Relaxed structures: IrCo8

Hydrostatic pressure was applied to IrCo8. The atoms and the lattice relaxed at each pressure.

IrCo8 (I4/mmm), at 4 GPa, spin-polarized, relaxed in PBEsol (VASP):
{"group": "I4/mmm", "cell": {"a": 7.415, "c": 3.493}, "sites": [["Co", "8h", 0.1712, 0.1712, 0.5], ["Co", "8i", 0, 0.3381, 0], ["Ir", "2a", 0, 0, 0]]}

IrCo8 (I4/mmm), at 8 GPa, spin-polarized, relaxed in PBEsol (VASP):
{"group": "I4/mmm", "cell": {"a": 7.377, "c": 3.477}, "sites": [["Co", "8h", 0.1712, 0.1712, 0.5], ["Co", "8i", 0, 0.3382, 0], ["Ir", "2a", 0, 0, 0]]}

IrCo8 (I4/mmm), at 12 GPa, spin-polarized, relaxed in PBEsol (VASP):
{"group": "I4/mmm", "cell": {"a": 7.341, "c": 3.462}, "sites": [["Co", "8h", 0.1713, 0.1713, 0.5], ["Co", "8i", 0, 0.3382, 0], ["Ir", "2a", 0, 0, 0]]}

IrCo8 (I4/mmm), at 16 GPa, spin-polarized, relaxed in PBEsol (VASP):
{"group": "I4/mmm", "cell": {"a": 7.305, "c": 3.448}, "sites": [["Co", "8h", 0.1713, 0.1713, 0.5], ["Co", "8i", 0, 0.3382, 0], ["Ir", "2a", 0, 0, 0]]}
